Relaxed structures: Ga3Al2As4Sb

In Ga3Al2As4Sb, one As atom in 12 (site 2 of 4) was replaced by C, Si or P. All runs used one cell of 30 atoms, in which the atoms and the lattice relaxed.

Ga3Al2As4Sb (Cm), relaxed in PBEsol (VASP):
{"group": "Cm", "cell": {"a": 7.065, "b": 4.082, "c": 16.861, "beta": 98.02}, "sites": [["Al", "2a", 0.1015, 0.5, 0.8055], ["Al", "2a", 0.2959, 0.5, 0.388], ["As", "2a", 0.053, 0.5, 0.6579], ["As", "2a", 0.2468, 0.5, 0.2412], ["As", "2a", 0.3493, 0, 0.047], ["As", "2a", 0.4505, 0.5, 0.8523], ["Ga", "2a", 0.0002, 0, 0.9998], ["Ga", "2a", 0.204, 0, 0.6113], ["Ga", "2a", 0.3977, 0, 0.1939], ["Sb", "2a", 0.1511, 0, 0.4529]]}

C substituting for As (site 2 of 4) in Ga3Al2As4Sb (Cm), 1 in 12, relaxed in PBEsol (VASP):
30
Lattice="-0.0067 6.9357 0.0099 5.9964 3.462 0.0199 -2.0398 -1.1777 -16.5589" pbc="T T T"
As 1.936 1.136 -15.821
As -0.035 4.606 -15.797
As 3.948 4.574 -15.811
Ga 1.956 1.136 -13.385
Ga -0.037 4.605 -13.352
Ga 3.958 4.592 -13.375
As -0.044 -0.012 -12.542
As 1.964 3.433 -12.532
As 3.941 6.901 -12.545
Al -0.016 0.013 -10.098
Al 2 3.446 -10.088
Al 3.966 6.916 -10.101
Sb -0.043 2.326 -8.896
Sb 1.939 5.746 -8.901
Sb 3.983 9.201 -8.876
Ga -0.01 2.676 -6.198
Ga 1.673 5.592 -6.2
Ga 4.302 9.055 -6.179
As 1.986 1.15 -5.692
As 3.985 4.611 -5.682
C -0.013 4.619 -5.583
Al -0.005 4.623 -3.577
Al 2.001 1.155 -3.254
Al 3.997 4.621 -3.244
As 1.947 3.492 -2.525
As -0.009 6.88 -2.525
As 4.036 6.956 -2.511
Ga 1.972 3.484 -0.084
Ga -0.003 6.906 -0.084
Ga 4.012 6.943 -0.073

Si substituting for As (site 2 of 4) in Ga3Al2As4Sb (Cm), 1 in 12, relaxed in PBEsol (VASP):
30
Lattice="-0.0034 7.0491 0.0119 6.0996 3.5216 0.0238 -2.0822 -1.2022 -16.6779" pbc="T T T"
As -0.058 4.667 -15.895
As 4.013 4.672 -15.876
As 1.982 8.191 -15.876
Ga -0.047 4.674 -13.448
Ga 4.021 4.674 -13.428
Ga 1.987 8.196 -13.428
As 1.982 3.498 -12.647
As -0.051 7.019 -12.647
As 4.017 7.02 -12.627
Al 1.995 3.517 -10.194
Al -0.027 7.02 -10.194
Al 4.051 7.039 -10.173
Sb -0.037 2.311 -9.082
Sb 4.016 2.336 -9.07
Sb 2.002 5.857 -9.06
Ga -0.013 2.404 -6.407
Ga 1.972 5.84 -6.381
Ga 4.104 9.359 -6.383
As 2.016 1.167 -5.725
Si -0.021 4.688 -5.705
As 4.05 4.686 -5.713
Al 2.033 1.176 -3.258
Al 0.002 4.702 -3.266
Al 4.067 4.696 -3.246
As -0.002 0 -2.468
As 2.031 3.522 -2.456
As 4.062 7.046 -2.45
Ga 0 0.006 -0.021
Ga 2.038 3.52 -0.009
Ga 4.063 7.046 0

P substituting for As (site 2 of 4) in Ga3Al2As4Sb (Cm), 1 in 12, relaxed in PBEsol (VASP):
30
Lattice="0.0015 7.0478 0.0002 6.1058 3.5252 0.0003 -2.0359 -1.1755 -16.6519" pbc="T T T"
As 2.028 1.176 -15.878
As 0.003 4.699 -15.871
As 4.069 4.693 -15.877
Ga 2.035 1.177 -13.427
Ga 0.004 4.7 -13.418
Ga 4.073 4.699 -13.427
As 0.002 0.005 -12.627
As 2.041 3.524 -12.627
As 4.071 7.048 -12.631
Al -0.002 0.003 -10.177
Al 2.038 3.521 -10.176
Al 4.065 7.045 -10.18
Sb 0 2.358 -9.088
Sb 2.03 5.87 -9.088
Sb 4.079 9.393 -9.088
Ga -0.002 2.41 -6.443
Ga 1.981 5.842 -6.442
Ga 4.124 9.365 -6.443
As 2.033 1.174 -5.699
P -0.001 4.698 -5.693
As 4.069 4.698 -5.699
Al 0.002 4.699 -3.307
Al 2.037 1.176 -3.244
Al 4.073 4.7 -3.244
As 2.029 3.531 -2.479
As 0.004 7.039 -2.479
As 4.082 7.055 -2.478
Ga 2.027 3.528 -0.017
Ga 0.001 7.038 -0.017
Ga 4.075 7.051 -0.017
